Relaxed structures: Ag2CuAl

In Ag2CuAl at 2.5 GPa, every Cu atom was replaced by Co, Pd or Au. Each began in the structure of Ag2CuAl, and the atoms and the lattice relaxed at 2.5 GPa within its symmetry.

Ag2CuAl (P3m1), at 2.5 GPa, relaxed in r2SCAN (VASP):
{"group": "P3m1", "cell": {"a": 2.836, "c": 8.644}, "sites": [["Ag", "1a", 0, 0, 0.2372], ["Ag", "1b", "1/3", "2/3", 0.5155], ["Al", "1b", "1/3", "2/3", 0.9834], ["Cu", "1a", 0, 0, 0.7639]]}

Ag2CuAl (P3m1), at 2.5 GPa, relaxed in PBEsol (VASP):
{"group": "P3m1", "cell": {"a": 2.821, "c": 8.563}, "sites": [["Ag", "1a", 0, 0, 0.2383], ["Ag", "1b", "1/3", "2/3", 0.5147], ["Al", "1b", "1/3", "2/3", 0.9844], ["Cu", "1a", 0, 0, 0.7626]]}

Ag2CoAl (P3m1), at 2.5 GPa, spin-polarized, relaxed in r2SCAN (VASP):
{"group": "P3m1", "cell": {"a": 2.803, "c": 8.663}, "sites": [["Ag", "1a", 0, 0, 0.2359], ["Ag", "1b", "1/3", "2/3", 0.5172], ["Al", "1b", "1/3", "2/3", 0.978], ["Co", "1a", 0, 0, 0.7688]]}

Ag2PdAl (P3m1), at 2.5 GPa, relaxed in r2SCAN (VASP):
{"group": "P3m1", "cell": {"a": 2.895, "c": 8.719}, "sites": [["Ag", "1a", 0, 0, 0.235], ["Ag", "1b", "1/3", "2/3", 0.506], ["Al", "1b", "1/3", "2/3", 0.9862], ["Pd", "1a", 0, 0, 0.7727]]}

Ag2PdAl (P3m1), at 2.5 GPa, relaxed in PBEsol (VASP):
{"group": "P3m1", "cell": {"a": 2.873, "c": 8.633}, "sites": [["Ag", "1a", 0, 0, 0.2361], ["Ag", "1b", "1/3", "2/3", 0.5057], ["Al", "1b", "1/3", "2/3", 0.9872], ["Pd", "1a", 0, 0, 0.771]]}

Ag2AuAl (P3m1), at 2.5 GPa, relaxed in r2SCAN (VASP):
{"group": "P3m1", "cell": {"a": 2.941, "c": 8.835}, "sites": [["Ag", "1a", 0, 0, 0.2357], ["Ag", "1b", "1/3", "2/3", 0.4994], ["Al", "1b", "1/3", "2/3", 0.9971], ["Au", "1a", 0, 0, 0.7679]]}

Ag2AuAl (P3m1), at 2.5 GPa, relaxed in PBEsol (VASP):
{"group": "P3m1", "cell": {"a": 2.915, "c": 8.769}, "sites": [["Ag", "1a", 0, 0, 0.2368], ["Ag", "1b", "1/3", "2/3", 0.4992], ["Al", "1b", "1/3", "2/3", 0.9981], ["Au", "1a", 0, 0, 0.7659]]}
